Orthorhombic Ga3NAsSb from first principles

The starting structure is that of GaAs (F-43m), with 1/3 of the As replaced by N and 1/3 of the As replaced by Sb in one ordered arrangement.

Method
r2SCAN: meta-GGA DFT (our DFT code), gave the structure
PBEsol: plane-wave DFT (our DFT code), relaxed for itself
SevenNet-0: machine-learned potential, relaxed for itself

Computing times, on virtual CPUs of a shared AMD EPYC server
Method | k-points | One run
r2SCAN (our DFT code) | 9×9×9 | 97 s on 1 CPU
r2SCAN (VASP) | 9×9×9 | not given
PBEsol (our DFT code) | 9×9×9 | 71 s on 1 CPU
MGGAC (VASP) | 9×9×9 | not given
r2SCAN+SOC (our DFT code) | 9×9×9 | 2.1 min on 2 CPUs
HSE06 (our DFT code) | 9×9×9 | 60 s on 12 CPUs
SevenNet-0 | n/a | under 1 s on 1 CPU
One run is the wall time to compute the 6-atom cell from scratch, at fixed geometry with those k-points, plus any analysis of its bands, orbitals and charges, which differs between methods.

The density of states is a broadened average over interpolated bands, and can be 20% or more from the value at the Fermi level itself.

Structure
{"space_group": "Imm2 (No. 44)", "abc_angstrom": [3.748, 3.911, 16.461], "angles": [90, 90, 90], "sites": [["N", "2b", 0.5, 0, 0.0782], ["Ga", "2a", 0, 0, 0.0213], ["Ga", "2a", 0, 0, 0.6311], ["Ga", "2a", 0, 0, 0.343], ["As", "2b", 0.5, 0, 0.4338], ["Sb", "2b", 0, 0.5, 0.2426]]}

Properties
Property | r2SCAN | PBEsol | SevenNet-0
Formation energy (eV/atom) | −0.061 | 0.000 | −0.055
Volume per atom (Å³) | 20.10 | 19.95 | 20.95
Bulk modulus (GPa) | n/a | 79 | 52
Density of states at E_F (states/eV per atom) | 0.17 | 0.19 | n/a
Highest phonon at Γ (cm⁻¹) | n/a | 400 | 310

It has no band gap in r2SCAN, and the states at the Fermi level are mainly Ga p, Sb p and Ga s. It has none in HSE06 either.

Stability
At 0 K, PBEsol finds no imaginary vibration at the zone centre.